Computed properties of Hf2Al2C (R-3m)

This crystal was modelled from Zr2In2C (R-3m) by replacing Zr by Hf, then replacing In by Al.

The geometry is from PBEsol (our DFT code, 420 eV cutoff) under symmetry constraints. Values from the hybrid HSE06 (our DFT code), the machine-learned potential PET-MAD-S 1.6 and rMS-RPBEl (VASP) follow a separate relaxation.

Computing times, on virtual CPUs of a shared AMD EPYC server
Method | k-points | One run
PBEsol (our DFT code) | 14×14×14 | 51 s on 1 CPU
rMS-RPBEl (VASP) | 14×14×14 | not given
r2SCAN (our DFT code) | 14×14×14 | 65 s on 1 CPU
HSE06 (our DFT code) | 11×11×11 | 33 s on 12 CPUs
PET-MAD-S 1.6 | n/a | under 1 s on 1 CPU
One run is the wall time to compute the 5-atom cell from scratch, at fixed geometry with those k-points, plus any analysis of its bands, orbitals and charges, which differs between methods.

A machine-learned potential finds that this structure, once disturbed, distorts and gains at least 83 meV per atom. PBEsol: This metal's shear constants change too much with the k-mesh or smearing to give. The formation energy's elemental references include diamond-cubic C. HSE06 tends to make a metal's bands too wide and its moments too large, so a GGA is often nearer to measurement. rMS-RPBEl is a regularised meta-GGA “made simple”, meant for molecules on metals. The density of states is a broadened average over interpolated bands, and can be 20% or more from the value at the Fermi level itself.

The crystal is trigonal (R-3m). Its primitive cell in fractional coordinates:
a, b, c = 3.211, 3.211, 9.908 Å; α, β, γ = 99.33°, 90°, 120°
C 0 0 0
Hf 0.7095 0.419 0.1286
Hf 0.2905 0.581 0.8714
Al 0.5443 0.0885 0.6328
Al 0.4557 0.9115 0.3672

At 0 K, PBEsol finds it unstable against strain, though HSE06 finds no imaginary vibration at the zone centre.

Property | PBEsol | HSE06 | PET-MAD-S 1.6 | rMS-RPBEl
Formation energy (eV/atom) | −0.473 | −0.519 | −0.527 | −0.484
Volume per atom (Å³) | 17.38 | 17.81 | 17.50 | 17.77
Density of states at E_F (states/eV per atom) | 0.57 | 0.34 | n/a | 0.50
Highest phonon at Γ (cm⁻¹) | 626 | 632 | 612 | n/a

It has no band gap in PBEsol. It has none in HSE06 either.